Zr2Ta2Pt (I4/mmm)

This crystal was modelled from Zr2Ta2Rh (I4/mmm) by replacing Rh by Pt.

How was it computed?
Our DFT code relaxed the cell in r2SCAN, with our DFT code's soft PAW datasets, plane waves to 500 eV, Gaussian smearing of 0.1 eV. A copy was also relaxed with PBEsol (our DFT code).

Computing times, on virtual CPUs of a shared AMD EPYC server
Method | k-points | One run
r2SCAN (our DFT code) | 12×12×12 | 82 s on 1 CPU
PBEsol (our DFT code) | 12×12×12 | 48 s on 1 CPU
TM (VASP) | 12×12×12 | not given
HSE06 (our DFT code) | 10×10×10 | 58 s on 12 CPUs
One run is the wall time to compute the 5-atom cell from scratch, at fixed geometry with those k-points, plus any analysis of its bands, orbitals and charges, which differs between methods.

The plasma energy is the unscreened one, from the bands' slopes on the Fermi surface, which was sampled on a fine grid of its own, and not on the k-mesh. It is not the plasmon's energy, which is shifted by transitions between bands. Among metals that have been measured, Drude fits to optical data mostly come within 10% of such values for simple and noble metals. They are up to about 40% lower for transition metals and their compounds, and lower still for strongly correlated ones. The mean over directions is a root mean square. Spin-orbit coupling can matter with Pt and Ta: in tests on metals with 5d elements, it lowered the plasma energy by 5% typically and 17% at most. The resistivity is only the part that phonons cause in a perfect, ordered crystal, by the Boltzmann equation with harmonic phonons and no thermal expansion. In tests, half of 74 compounds measured 1.1 to 2 times r2SCAN's value, or 1.2 to 2.1 times PBEsol's, in part from their defects. A quarter measured more, carbides often several times as much, and a few about a third less than was computed. Spin-orbit coupling is left out, and can matter with Pt or Ta: in tests with Ta, W, Re, Ir and Pt, leaving it out put the resistivity 4 to 36% low. The mean over directions is the inverse of the mean conductivity, and is near a polycrystal's value.

Where are the atoms?
The crystal is tetragonal, I4/mmm (No. 139), with a = 3.384 Å, c = 16.609 Å. Its sites are Zr 4e (0, 0, 0.4017); Pt 2a (0, 0, 0); Ta 4e (0, 0, 0.2052).

What is known of its stability?
At 0 K, r2SCAN finds no imaginary vibration in a supercell of 320 atoms.

What does the calculation predict?
Property | r2SCAN | PBEsol
Formation energy (eV/atom) | −0.449 | −0.425
Volume per atom (Å³) | 19.01 | 18.52
Resistivity from phonons at 300 K (mean over directions), in μΩ cm | 29.4 | 26.7
Drude plasma energy (mean over directions), in eV | 4.87 | 4.94

It has no band gap in r2SCAN, and the states at the Fermi level are mainly Ta d and Zr d. It has none in HSE06 either.